Relaxed structures: Co2Cu2InAl

In Co2Cu2InAl, every Co atom was replaced by Pt or Au. Each began in the structure of Co2Cu2InAl, and the atoms and the lattice relaxed within its symmetry.

Au2Cu2InAl (P-6m2), held on the lattice of Co2Cu2InAl, relaxed in PBE (VASP):
{"group": "P-6m2", "cell": {"a": 4.247, "c": 5.185}, "sites": [["Al", "1b", 0, 0, 0.5], ["Au", "2i", "2/3", "1/3", 0.2545], ["Cu", "1a", 0, 0, 0], ["Cu", "1d", "1/3", "2/3", 0.5], ["In", "1c", "1/3", "2/3", 0]]}
